Ni2AuPb (P4/mmm)

This crystal was built from Ni2AuGa (P4/mmm) by replacing Ga by Pb.

Method
r2SCAN: meta-GGA DFT (our DFT code), gave the structure
HSE06: hybrid DFT (our DFT code), relaxed for itself
PBEsol: plane-wave DFT (our DFT code), relaxed for itself

Computing times, on virtual CPUs of a shared AMD EPYC server
Method | k-points | One run
r2SCAN (our DFT code) | 11×11×11 | 52 s on 1 CPU
r2SCAN (VASP) | 11×11×11 | not given
PBEsol (our DFT code) | 11×11×11 | 29 s on 1 CPU
rSCAN (VASP) | 11×11×11 | not given
OFR2 (VASP) | 11×11×11 | not given
HSE06 (our DFT code) | 9×9×9 | 25 s on 6 CPUs
HSE12s (our DFT code) | 9×9×9 | 31 s on 6 CPUs
RPA@r2SCAN (VASP) | n/a | not given
One run is the wall time to compute the 4-atom cell from scratch, at fixed geometry with those k-points, plus any analysis of its bands, orbitals and charges, which differs between methods. The RPA's time for a cell covers about twenty starts of its program, on the primitive cell and several k-meshes, which count as one run.

A machine-learned potential finds that this structure, once disturbed, distorts and gains at least 13 meV per atom. The properties listed below are for a state with no moment on Ni. HSE06 tends to make a metal's bands too wide and its moments too large, so a GGA is often nearer to measurement. The density of states is a broadened average over interpolated bands, and can be 20% or more from the value at the Fermi level itself.

Structure
The crystal is tetragonal, P4/mmm (No. 123), with a = 4.250 Å, c = 3.387 Å. Its sites are Ni 2e (0, 1/2, 1/2); Pb 1c (1/2, 1/2, 0); Au 1a (0, 0, 0).

Properties
Property | r2SCAN | HSE06 | PBEsol
Formation energy (eV/atom) | 0.187 | 0.119 | 0.133
Volume per atom (Å³) | 15.29 | 15.19 | 15.01
Bulk modulus (GPa) | n/a | 142 | 152
Density of states at E_F (states/eV per atom) | 0.49 | 0.32 | 0.52
Shear modulus (GPa) | n/a | n/a | 41
Debye temperature from elasticity (K) | n/a | n/a | 228

It has no band gap in r2SCAN, and the states at the Fermi level are mainly Ni d. It has none in HSE06 or HSE12s either. The machine-learned potential SevenNet-0 disagrees on the shear modulus, giving 24 GPa.

Stability
At 0 K, r2SCAN finds no imaginary vibration at the zone centre, though the machine-learned potential SevenNet-0 finds it unstable, with imaginary vibration at the zone centre (down to 36i cm⁻¹). In r2SCAN it is unstable against its elements. The RPA's numerical error is about 5 meV per atom in a crystal with a clear gap and 15 in one without, or at times three times that, so it doesn't resolve smaller differences. Its formation energies count from magnetic elements whose own energies can be 0.1 to 0.2 eV per atom off. In RPA@r2SCAN (VASP), at the r2SCAN geometry, this crystal's formation energy from the elements is 0.116 eV/atom.